Crystal record: Zn2SeO (P3m1)

This crystal was built from ZnS (P63mc) by making a 2 + 2 superlattice of S and Se (0001) planes, then replacing S by O.

We optimised the atoms and lattice with plane-wave r2SCAN in VASP, keeping the symmetry. For comparison we relaxed it with PBE (VASP) and the machine-learned potential MACE-MPA-0.

Computing times, on virtual CPUs of a shared server
Method | k-points | Work | Runs | Total CPU time
r2SCAN (VASP) | 7×7×2 or 8×8×2 | 3 cells of 8 atoms, relaxed | 27 | 2 h
PBE (VASP) | 7×7×2 or 8×8×2 | 3 cells of 8 atoms, relaxed | 21 | 18 min
MACE-MPA-0 | n/a | 3 cells of 8 atoms, relaxed, some with phonons and elastic constants | 130 | 1.4 min
This crystal was computed as one of a series. A total includes any relaxation, mostly from another method's geometry, and further runs for band edges, spin states, other properties or references, whose cells and meshes can differ.

Method | Formation energy (eV/atom) | Volume per atom (Å³) | Bulk modulus (GPa)
r2SCAN | −1.018 | 16.94 | n/a
PBE | −0.864 | 17.63 | n/a
MACE-MPA-0 | −0.950 | 17.70 | 71

It has no band gap in r2SCAN.

At 0 K, MACE-MPA-0 finds no imaginary vibration in a supercell of 32 atoms.

data_Zn2SeO
_symmetry_space_group_name_H-M 'P3m1'
_symmetry_Int_Tables_number 156
_cell_length_a 3.636
_cell_length_b 3.636
_cell_length_c 11.838
_cell_angle_alpha 90
_cell_angle_beta 90
_cell_angle_gamma 120
loop_
_atom_site_label
_atom_site_fract_x
_atom_site_fract_y
_atom_site_fract_z
Se1 0.3333 0.6667 0.912
O1 0.6667 0.3333 0.4615
O2 0 0 0.6655
Se2 0 0 0.2056
Zn1 0.3333 0.6667 0.706
Zn2 0.6667 0.3333 0.2969
Zn3 0 0 0.5006
Zn4 0 0 0.002